Relaxed structures: SnGe

The amount of Al in SnGe was varied, by putting it in place of one Sn atom in cells of 32, 16 and 8 atoms. In each cell the atoms and the lattice relaxed.

Al substituting for Sn in SnGe (F-43m), 6.25% Al, relaxed in PBEsol (GPAW):
{"group": "I-43m", "cell": {"a": 12.168}, "sites": [["Al", "2a", 0, 0, 0], ["Ge", "8c", 0.1187, 0.1187, 0.8813], ["Ge", "24g", 0.1254, 0.1254, 0.3743], ["Sn", "6b", 0, 0, 0.5], ["Sn", "24g", 0.0022, 0.2482, 0.7518]]}

Al substituting for Sn in SnGe (F-43m), 12.5% Al, relaxed in PBEsol (GPAW):
{"group": "F-43m", "cell": {"a": 12.112}, "sites": [["Al", "4a", 0, 0, 0], ["Ge", "16e", 0.1193, 0.1193, 0.8807], ["Ge", "16e", 0.126, 0.126, 0.374], ["Sn", "4b", 0, 0, 0.5], ["Sn", "24g", 0.0039, 0.25, 0.75]]}

Al substituting for Sn in SnGe (F-43m), 25% Al, relaxed in PBEsol (GPAW):
{"group": "P-43m", "cell": {"a": 6.017}, "sites": [["Al", "1a", 0, 0, 0], ["Ge", "4e", 0.2404, 0.2404, 0.7596], ["Sn", "3c", 0, 0.5, 0.5]]}
